Relaxed structures: WReS4

In WReS4, every W atom was replaced by Ti or V. Each began in the structure of WReS4, and the atoms and the lattice relaxed within its symmetry.

TiReS4 (P-3m1), held on the lattice of WReS4, relaxed in PBE+D3(BJ) (VASP):
{"group": "P-3m1", "cell": {"a": 3.148, "c": 23.964}, "sites": [["Re", "2d", "1/3", "2/3", 0.1246], ["S", "2d", "1/3", "2/3", 0.3075], ["S", "2d", "1/3", "2/3", 0.4367], ["S", "2d", "1/3", "2/3", 0.811], ["S", "2d", "1/3", "2/3", 0.9419], ["Ti", "2d", "1/3", "2/3", 0.6272]]}
